YSc3Al2N6 (P3m1)

The starting structure is that of ScN (Fm-3m), with 1/6 of the Sc replaced by Y and 1/3 of the Sc replaced by Al in one ordered arrangement.

The geometry is from PBE (Quantum ESPRESSO, 40 Ry cutoff) under symmetry constraints. Values from the machine-learned potential PET-OMat-S follow a separate relaxation.

Computing times, on virtual CPUs of a shared server
Method | k-points | One run
PBE (Quantum ESPRESSO) | 9×9×2 | 2.6 min on 2 CPUs
TPSS (VASP) | 9×9×2 | not given
HSE06 (VASP) | 5×5×1 | not given
PET-OMat-S | n/a | under 1 s on 1 CPU
One run is the wall time to compute the 12-atom cell from scratch, at fixed geometry with those k-points, plus any analysis of its bands, orbitals and charges, which differs between methods.

The crystal is trigonal (P3m1). Its primitive cell in POSCAR format:
YSc3Al2N6
1.0
1.5777 -2.7327 0
-3.1555 0 0
0 0 -15.3262
N Al Sc Y
6 2 3 1
Direct
0.6667 0.3333 0.8955
0 0 0.7481
0.3333 0.6667 0.5777
0.6667 0.3333 0.4298
0 0 0.2592
0.3333 0.6667 0.0886
0.3333 0.6667 0.8226
0 0 0.504
0.6667 0.3333 0.6633
0.3333 0.6667 0.345
0.6667 0.3333 0.1742
0 0 0.992

Y has 6 N at 2.35 Å; Sc has 6 N at 2.24 to 2.25 Å; Al has 6 N at 2.14 to 2.15 Å.

Property | PBE | PET-OMat-S
Formation energy (eV/atom) | −1.528 | −1.587
Bulk modulus (GPa) | n/a | 199

At 0 K, PET-OMat-S finds no imaginary vibration in a supercell of 48 atoms.